Relaxed structures: HfZrS2Se2

In HfZrS2Se2, one S atom in 8 was replaced by As or Te. All runs used one cell of 24 atoms, in which the atoms and the lattice relaxed.

As substituting for S in HfZrS2Se2 (P-3m1), 1 in 8, relaxed in PBE+D3(BJ) (VASP):
{"group": "P3m1", "cell": {"a": 7.322, "c": 11.704}, "sites": [["As", "1a", 0, 0, 0.3612], ["Hf", "1b", "1/3", "2/3", 0.4993], ["Hf", "3d", 0.333, 0.1665, 0.5009], ["S", "1c", "2/3", "1/3", 0.6228], ["S", "3d", 0.0011, 0.5006, 0.3786], ["S", "3d", 0.1671, 0.3342, 0.6227], ["Se", "1a", 0, 0, 0.8604], ["Se", "1c", "2/3", "1/3", 0.1395], ["Se", "3d", 0.0024, 0.5012, 0.8614], ["Se", "3d", 0.1648, 0.3295, 0.1411], ["Zr", "1b", "1/3", "2/3", 0.0035], ["Zr", "3d", 0.3335, 0.1667, 0.9997]]}

Te substituting for S in HfZrS2Se2 (P-3m1), 1 in 8, relaxed in PBE+D3(BJ) (VASP):
{"group": "P3m1", "cell": {"a": 7.372, "c": 12.032}, "sites": [["Hf", "1b", "1/3", "2/3", 0.5044], ["Hf", "3d", 0.3393, 0.1696, 0.5089], ["S", "1c", "2/3", "1/3", 0.6266], ["S", "3d", 0.0002, 0.5001, 0.3888], ["S", "3d", 0.1658, 0.3316, 0.6231], ["Se", "1a", 0, 0, 0.8629], ["Se", "1c", "2/3", "1/3", 0.1329], ["Se", "3d", 0.168, 0.3361, 0.1305], ["Se", "3d", 0.5008, 0.0016, 0.8611], ["Te", "1a", 0, 0, 0.352], ["Zr", "1b", "1/3", "2/3", 0.994], ["Zr", "3d", 0.3336, 0.1668, 0.9968]]}
